Crystal record: In5PAs4 (I-4)

In5PAs4 was modelled from Ga5PAs4 (I-4; itself made from GaAs by substitution) by replacing Ga by In.

The geometry is from LDA (VASP, 450 eV cutoff) under symmetry constraints. Values from the machine-learned potential MACE-MPA-0 follow a separate relaxation.

Computing times, on virtual CPUs of a shared server
Method | k-points | One run
LDA (VASP) | 5×5×5 | 3.4 min on 1 CPU
MACE-MPA-0 | n/a | under 1 s on 1 CPU
One run is the wall time to compute the 10-atom cell from scratch, at fixed geometry with those k-points, plus any analysis of its bands, orbitals and charges, which differs between methods.

The formation energy's elemental references include orthorhombic P.

Tetragonal, I-4 (No. 82), with a = 9.478 Å, c = 5.996 Å
P 2a (0, 0, 0)
In 8g (0.402, 0.304, 0.257), 2c (0, 1/2, 1/4)
As 8g (0.600, 0.202, 0.000)

Formation energy (eV/atom): LDA gives −0.207, MACE-MPA-0 gives −0.248
Volume per atom (Å³): LDA gives 26.93, MACE-MPA-0 gives 28.98
Bulk modulus (GPa): MACE-MPA-0 gives 57

It has no band gap in LDA.

The measured band gap is 0.564 eV at 0 K (Wei, 2011; on samples of about this composition whose sites are disordered), while LDA gives 0.00 eV.

At 0 K, MACE-MPA-0 finds no imaginary vibration in a supercell of 80 atoms.